Relaxed structures: SrPo

Films of SrPo with (001) faces were cut to different thicknesses. Each has the bulk's composition, and bare surfaces. The in-plane lattice was held at the bulk's, and all atoms relaxed.

SrPo (Fm-3m), relaxed in r2SCAN+SOC:
{"group": "Fm-3m", "cell": {"a": 6.859}, "sites": [["Po", "4b", 0, 0, 0.5], ["Sr", "4a", 0, 0, 0]]}

The (001) surface of SrPo (Fm-3m), 6.8 Å film, relaxed in HSE06:
4
Lattice="4.8407 0 0 0 4.8407 0 0 0 16.3792" pbc="T T F"
Po 0 0 6.347
Sr 2.42 2.42 6.659
Sr 0 0 9.721
Po 2.42 2.42 10.032

The (001) surface of SrPo (Fm-3m), 6.8 Å film, relaxed in PBEsol:
4
Lattice="4.7795 0 0 0 4.7795 0 0 0 16.3792" pbc="T T F"
Po 0 0 6.369
Sr 2.39 2.39 6.67
Sr 0 0 9.709
Po 2.39 2.39 10.01

The (001) surface of SrPo (Fm-3m), 6.8 Å film, relaxed in r2SCAN:
4
Lattice="4.8487 0 0 0 4.8487 0 0 0 16.3792" pbc="T T F"
Po 0 0 6.352
Sr 2.424 2.424 6.648
Sr 0 0 9.732
Po 2.424 2.424 10.028

The (001) surface of SrPo (Fm-3m), 6.8 Å film, relaxed in r2SCAN+SOC:
4
Lattice="4.8503 0 0 0 4.8503 0 0 0 16.3792" pbc="T T F"
Po 0 0 6.346
Sr 2.425 2.425 6.652
Sr 0 0 9.727
Po 2.425 2.425 10.033

The (001) surface of SrPo (Fm-3m), 10.1 Å film, relaxed in HSE06:
6
Lattice="4.8407 0 0 0 4.8407 0 0 0 19.7584" pbc="T T F"
Po 0 0 6.392
Sr 2.42 2.42 6.558
Sr 0 0 9.879
Po 2.42 2.42 9.879
Sr 2.42 2.42 13.201
Po 0 0 13.367

The (001) surface of SrPo (Fm-3m), 10.1 Å film, relaxed in PBEsol:
6
Lattice="4.7795 0 0 0 4.7795 0 0 0 19.7584" pbc="T T F"
Po 0 0 6.44
Sr 2.39 2.39 6.593
Sr 0 0 9.879
Po 2.39 2.39 9.879
Sr 2.39 2.39 13.165
Po 0 0 13.318

The (001) surface of SrPo (Fm-3m), 10.1 Å film, relaxed in r2SCAN:
6
Lattice="4.8487 0 0 0 4.8487 0 0 0 19.7584" pbc="T T F"
Po 0 0 6.388
Sr 2.424 2.424 6.549
Sr 0 0 9.879
Po 2.424 2.424 9.879
Sr 2.424 2.424 13.209
Po 0 0 13.37

The (001) surface of SrPo (Fm-3m), 10.1 Å film, relaxed in r2SCAN+SOC:
6
Lattice="4.8503 0 0 0 4.8503 0 0 0 19.7584" pbc="T T F"
Po 0 0 6.386
Sr 2.425 2.425 6.55
Sr 0 0 9.879
Po 2.425 2.425 9.879
Sr 2.425 2.425 13.209
Po 0 0 13.373

The (001) surface of SrPo (Fm-3m), 13.5 Å film, relaxed in HSE06:
8
Lattice="4.8407 0 0 0 4.8407 0 0 0 23.1376" pbc="T T F"
Po 0 0 6.346
Sr 2.42 2.42 6.567
Sr 0 0 9.796
Po 2.42 2.42 9.906
Po 0 0 13.232
Sr 2.42 2.42 13.342
Sr 0 0 16.571
Po 2.42 2.42 16.792

The (001) surface of SrPo (Fm-3m), 13.5 Å film, relaxed in PBEsol:
8
Lattice="4.7795 0 0 0 4.7795 0 0 0 23.1376" pbc="T T F"
Po 0 0 6.415
Sr 2.39 2.39 6.626
Sr 0 0 9.821
Po 2.39 2.39 9.93
Po 0 0 13.208
Sr 2.39 2.39 13.317
Sr 0 0 16.512
Po 2.39 2.39 16.723

The (001) surface of SrPo (Fm-3m), 13.5 Å film, relaxed in r2SCAN:
8
Lattice="4.8487 0 0 0 4.8487 0 0 0 23.1376" pbc="T T F"
Po 0 0 6.342
Sr 2.424 2.424 6.553
Sr 0 0 9.798
Po 2.424 2.424 9.9
Po 0 0 13.238
Sr 2.424 2.424 13.339
Sr 0 0 16.585
Po 2.424 2.424 16.795

The (001) surface of SrPo (Fm-3m), 13.5 Å film, relaxed in r2SCAN+SOC:
8
Lattice="4.8503 0 0 0 4.8503 0 0 0 23.1376" pbc="T T F"
Po 0 0 6.338
Sr 2.425 2.425 6.554
Sr 0 0 9.796
Po 2.425 2.425 9.901
Po 0 0 13.236
Sr 2.425 2.425 13.342
Sr 0 0 16.584
Po 2.425 2.425 16.8

The (001) surface of SrPo (Fm-3m), 16.9 Å film, relaxed in HSE06:
10
Lattice="4.8407 0 0 0 4.8407 0 0 0 26.5168" pbc="T T F"
Po 0 0 6.334
Sr 2.42 2.42 6.531
Sr 0 0 9.798
Po 2.42 2.42 9.862
Po 0 0 13.258
Sr 2.42 2.42 13.258
Sr 0 0 16.719
Po 2.42 2.42 16.654
Sr 2.42 2.42 19.985
Po 0 0 20.183

The (001) surface of SrPo (Fm-3m), 16.9 Å film, relaxed in PBEsol:
10
Lattice="4.7795 0 0 0 4.7795 0 0 0 26.5168" pbc="T T F"
Po 0 0 6.426
Sr 2.39 2.39 6.61
Sr 0 0 9.845
Po 2.39 2.39 9.906
Po 0 0 13.258
Sr 2.39 2.39 13.258
Po 2.39 2.39 16.611
Sr 0 0 16.672
Sr 2.39 2.39 19.907
Po 0 0 20.091

The (001) surface of SrPo (Fm-3m), 16.9 Å film, relaxed in r2SCAN:
10
Lattice="4.8487 0 0 0 4.8487 0 0 0 26.5168" pbc="T T F"
Po 0 0 6.325
Sr 2.424 2.424 6.516
Sr 0 0 9.794
Po 2.424 2.424 9.856
Po 0 0 13.258
Sr 2.424 2.424 13.258
Sr 0 0 16.723
Po 2.424 2.424 16.661
Sr 2.424 2.424 20.001
Po 0 0 20.192

The (001) surface of SrPo (Fm-3m), 16.9 Å film, relaxed in r2SCAN+SOC:
10
Lattice="4.8503 0 0 0 4.8503 0 0 0 26.5168" pbc="T T F"
Po 0 0 6.322
Sr 2.425 2.425 6.516
Sr 0 0 9.792
Po 2.425 2.425 9.856
Po 0 0 13.258
Sr 2.425 2.425 13.258
Sr 0 0 16.724
Po 2.425 2.425 16.661
Sr 2.425 2.425 20.001
Po 0 0 20.195
